Computed properties of Ta2TiGeSi5 (C2)

Ta2TiGeSi5 was built from Ta2WGeSi5 (C2; itself made from TaSi2 by substitution) by replacing W by Ti.

How was it computed?
The geometry is from r2SCAN (our DFT code, 500 eV cutoff) under symmetry constraints. Values from PBEsol (our DFT code) follow a separate relaxation.

Computing times, on virtual CPUs of a shared AMD EPYC server
Method | k-points | One run
r2SCAN (our DFT code) | 8×8×5 | 62 s on 1 CPU
PBEsol (our DFT code) | 8×8×5 | 66 s on 1 CPU
OFR2 (VASP) | 8×8×5 | not given
LAK (VASP) | 8×8×5 | not given
HSE06 (our DFT code) | 8×8×5 | 80 s on 6 CPUs
PBEsol+DMFT (w2dynamics) | 8×8×6 | not given
One run is the wall time to compute the 9-atom cell from scratch, at fixed geometry with those k-points, plus any analysis of its bands, orbitals and charges, which differs between methods. DMFT's k-points and times are for primitive cells, which can have fewer atoms, and one run covers its bands and all the iterations of its loop.

The resistivity is only the part that phonons cause in a perfect, ordered crystal, by the Boltzmann equation with harmonic phonons and no thermal expansion. In tests, half of 74 compounds measured 1.1 to 2 times r2SCAN's value, or 1.2 to 2.1 times PBEsol's, in part from their defects. A quarter measured more, carbides often several times as much, and a few about a third less than was computed. Spin-orbit coupling is left out, and can matter with Ta: in tests with Ta, W, Re, Ir and Pt, leaving it out put the resistivity 4 to 36% low. The mean over directions is the inverse of the mean conductivity, and is near a polycrystal's value.

Where are the atoms?
The crystal is monoclinic (C2). Its primitive cell in POSCAR format:
Ta2TiGeSi5
1.0
2.3858 -4.1521 0.0012
2.3858 4.1521 0.0012
0.0032 0 6.5985
Si Ge Ta Ti
5 1 2 1
Direct
0.1564 0.8436 0.5
0.3234 0.1648 0.8301
0.8352 0.6766 0.1699
0.6755 0.8301 0.8349
0.1699 0.3245 0.1651
0.8411 0.1589 0.5
0.497 0.9982 0.1634
0.0018 0.503 0.8366
0.4998 0.5002 0.5

What does the calculation predict?
Property | r2SCAN | PBEsol
Formation energy (eV/atom) | −0.452 | −0.583
Volume per atom (Å³) | 14.53 | 14.38
Resistivity from phonons at 300 K (mean over directions), in μΩ cm | 15.8 | 14.2
Bulk modulus (GPa) | n/a | 178

It has no band gap in r2SCAN, and the states at the Fermi level are mainly Ta d and Ti d. It has none in HSE06 either. Dynamical mean-field theory (PBEsol+DMFT in w2dynamics; U = 3.7 eV and J = 0.57 eV on Ti d) describes the paramagnet at 600 K. Such results depend on U and J. The paramagnet is a Fermi liquid. It has a mass enhancement of 1.0 and no large unscreened d moment.

What is known of its stability?
At 0 K, r2SCAN finds no imaginary vibration in a supercell of 162 atoms.